Relaxed structures: Si3C2Ge

Films of Si3C2Ge with (100) faces were cut to different thicknesses. Each has the bulk's composition, and bare surfaces. Indices refer to the conventional cell of the ordered crystal (C2). The in-plane lattice was held at the bulk's, and all atoms relaxed.

The (100) surface of Si3C2Ge (C2), 5.1 Å film, relaxed in PBE (GPAW):
12
Lattice="4.7709 0 0 0 6.7965 0 0 0 16.3872" pbc="T T F"
Ge 3.036 3.364 5.734
Si 4.262 1.574 6.926
Si 4.263 5.155 6.925
C 3.403 6.762 7.08
Si 1.979 3.366 8.066
C 0.947 1.667 8.194
C 0.948 5.065 8.194
Si 1.979 6.764 8.322
C 3.403 3.368 9.307
Si 4.262 1.76 9.462
Si 4.263 4.975 9.462
Ge 3.036 6.766 10.654

The (100) surface of Si3C2Ge (C2), 10.2 Å film, relaxed in PBE (GPAW):
24
Lattice="4.7709 0 0 0 6.7965 0 0 0 21.4632" pbc="T T F"
Ge 3.004 3.409 5.842
Si 4.17 1.596 6.947
Si 4.177 5.129 7.013
C 3.347 6.757 6.975
C 0.907 1.775 8.101
Si 1.819 6.785 8.081
Si 2.044 3.47 8.176
C 0.847 5.041 8.251
Si 4.367 1.958 9.557
C 3.275 3.53 9.816
Si 4.632 4.947 9.941
Ge 3.193 6.782 9.946
Ge 0.808 1.617 11.518
Si 2.247 3.452 11.523
C 0.889 4.869 11.647
Si 1.981 6.44 11.906
C 3.232 3.358 13.212
Si 4.429 4.929 13.288
Si 4.205 1.614 13.382
C 3.293 6.623 13.362
Si 1.785 0.006 14.517
C 0.961 1.641 14.489
Si 1.791 3.27 14.45
Ge 0.619 4.99 15.621

The (100) surface of Si3C2Ge (C2), 15.2 Å film, relaxed in PBE (GPAW):
36
Lattice="4.7709 0 0 0 6.7965 0 0 0 26.5392" pbc="T T F"
Ge 2.974 3.415 5.838
Si 4.156 1.619 6.93
C 3.336 6.781 6.937
Si 4.154 5.144 6.991
C 0.87 1.784 8.126
Si 1.8 6.792 8.05
Si 2.026 3.464 8.182
C 0.836 5.04 8.216
Si 4.338 1.953 9.603
C 3.251 3.53 9.843
Si 4.619 4.946 9.9
Ge 3.191 6.758 9.885
Ge 0.821 1.65 11.529
Si 2.207 3.482 11.585
C 0.851 4.926 11.62
Si 1.987 6.491 11.808
Si 4.276 4.978 13.129
C 3.211 3.334 13.27
C 3.207 6.732 13.27
Si 4.276 1.689 13.41
Si 1.987 0.176 14.731
C 0.851 1.742 14.919
Si 2.207 3.186 14.954
Ge 0.821 5.017 15.01
Si 4.619 1.721 16.639
C 3.251 3.137 16.697
Ge 3.191 6.706 16.654
Si 4.338 4.715 16.937
C 0.836 1.627 18.323
Si 2.026 3.203 18.357
C 0.87 4.883 18.413
Si 1.8 6.672 18.489
Si 4.154 1.524 19.548
Si 4.156 5.049 19.609
C 3.336 6.682 19.602
Ge 2.974 3.252 20.701
